Relaxed structures: GaAlBAs3

One point defect at a time was put into GaAlBAs3: Ga vacancy; Al-on-Ga antisite. The perfect cell has 24 atoms. Its lattice was held, and the atoms relaxed.

A neutral Ga vacancy in GaAlBAs3 (P3m1), 24-atom cell, spin-polarized, relaxed in r2SCAN:
{"group": "P3m1", "cell": {"a": 7.614, "c": 9.463}, "sites": [["Al", "1b", "1/3", "2/3", 0.3217], ["Al", "3d", 0.333, 0.1665, 0.3307], ["As", "1a", 0, 0, 0.9407], ["As", "1b", "1/3", "2/3", 0.5802], ["As", "1c", "2/3", "1/3", 0.2268], ["As", "3d", 0.1653, 0.3305, 0.2228], ["As", "3d", 0.2962, 0.1481, 0.5884], ["As", "3d", 0.5, 0, 0.9334], ["B", "1c", "2/3", "1/3", 0.0063], ["B", "3d", 0.1678, 0.3357, 0.002], ["Ga", "3d", 0.5039, 0.0078, 0.6712]]}

A neutral Ga vacancy in GaAlBAs3 (P3m1), 24-atom cell, spin-polarized, relaxed in PBE:
{"group": "P3m1", "cell": {"a": 7.679, "c": 9.556}, "sites": [["Al", "1b", "1/3", "2/3", 0.3211], ["Al", "3d", 0.3328, 0.1664, 0.3317], ["As", "1a", 0, 0, 0.9383], ["As", "1b", "1/3", "2/3", 0.5794], ["As", "1c", "2/3", "1/3", 0.2267], ["As", "3d", 0.1649, 0.3298, 0.2216], ["As", "3d", 0.2881, 0.144, 0.5892], ["As", "3d", 0.5002, 0.0003, 0.9345], ["B", "1c", "2/3", "1/3", 0.007], ["B", "3d", 0.1669, 0.3339, 0.002], ["Ga", "3d", 0.5049, 0.0098, 0.6704]]}

A neutral Al-on-Ga antisite in GaAlBAs3 (P3m1), 24-atom cell, relaxed in r2SCAN:
{"group": "P3m1", "cell": {"a": 7.614, "c": 9.463}, "sites": [["Al", "1a", 0, 0, 0.6777], ["Al", "1b", "1/3", "2/3", 0.3236], ["Al", "3d", 0.3337, 0.1669, 0.3231], ["As", "1a", 0, 0, 0.9371], ["As", "1b", "1/3", "2/3", 0.5811], ["As", "1c", "2/3", "1/3", 0.2244], ["As", "3d", 0.1668, 0.3335, 0.2252], ["As", "3d", 0.3333, 0.1667, 0.5804], ["As", "3d", 0.5, 0, 0.937], ["B", "1c", "2/3", "1/3", 0.0051], ["B", "3d", 0.1666, 0.3331, 0.0057], ["Ga", "3d", 0.5001, 0.0001, 0.6789]]}

A neutral Al-on-Ga antisite in GaAlBAs3 (P3m1), 24-atom cell, relaxed in PBE:
{"group": "P3m1", "cell": {"a": 7.679, "c": 9.556}, "sites": [["Al", "1a", 0, 0, 0.6781], ["Al", "1b", "1/3", "2/3", 0.323], ["Al", "3d", 0.3335, 0.1668, 0.3228], ["As", "1a", 0, 0, 0.9378], ["As", "1b", "1/3", "2/3", 0.5802], ["As", "1c", "2/3", "1/3", 0.224], ["As", "3d", 0.1667, 0.3334, 0.2243], ["As", "3d", 0.3327, 0.1663, 0.58], ["As", "3d", 0.5, 0, 0.9382], ["B", "1c", "2/3", "1/3", 0.0057], ["B", "3d", 0.1665, 0.3331, 0.006], ["Ga", "3d", 0.5001, 0.0001, 0.6792]]}
